Crystal record: Cs2K2GaI5 (C2)

This crystal was built from Rb4GaI5 (I4) by replacing Rb by K, then replacing 50% of the K by Cs in an ordered pattern.

Method
Structure relaxed by PBEsol in our DFT code. Also run on that structure: the hybrid HSE06 (our DFT code). Relaxed separately: the machine-learned potential PET-MAD-S 1.6.

Computing times, on virtual CPUs of a shared Intel Xeon server
Method | k-points | One run
PBEsol (our DFT code) | 4×4×4 | 96 s on 1 CPU
r2SCAN (our DFT code) | 4×4×4 | 3 min on 1 CPU
r2SCAN0 (VASP) | 3×3×3 | not given
HSE06 (our DFT code) | 3×3×3 | 2.7 min on 2 CPUs
PET-MAD-S 1.6 | n/a | under 1 s on 1 CPU
One run is the wall time to compute the 10-atom cell from scratch, at fixed geometry with those k-points, plus any analysis of its bands, orbitals and charges, which differs between methods.

Spin-orbit coupling is left out of the properties listed below, though the crystal holds I. The formation energy's elemental references include the I2 molecule.

Structure
data_Cs2K2GaI5
_symmetry_space_group_name_H-M 'C2'
_symmetry_Int_Tables_number 5
_cell_length_a 15.85
_cell_length_b 7.336
_cell_length_c 11.248
_cell_angle_alpha 90
_cell_angle_beta 134.43
_cell_angle_gamma 90
loop_
_atom_site_label
_atom_site_fract_x
_atom_site_fract_y
_atom_site_fract_z
Ga1 0 0.5129 0
K1 0.2941 0.9997 0.1999
Cs1 0.097 0.0064 0.4021
I1 0 0.9227 0
I2 0.2714 0.4993 0.1662
I3 0.0831 0.5063 0.3774

Stability
At 0 K, PBEsol finds a vibration that is very soft or unstable. Its PBEsol energy of mixing from K4GaI5 and Cs4GaI5 in the I4 structure is +13 meV/atom.

Properties
Property | Method and value
Band gap (eV) | PBEsol gives 3.11, HSE06 gives 3.89
Formation energy (eV/atom) | PBEsol gives −1.392, PET-MAD-S 1.6 gives −1.546
Volume per atom (Å³) | PBEsol gives 46.70, PET-MAD-S 1.6 gives 49.24
Bulk modulus (GPa) | PBEsol gives 11
Mean electronic permittivity | PBEsol gives 3.41

In PBEsol the gap is direct; the valence edge is mainly I p and Ga s; the conduction edge is mainly Ga p.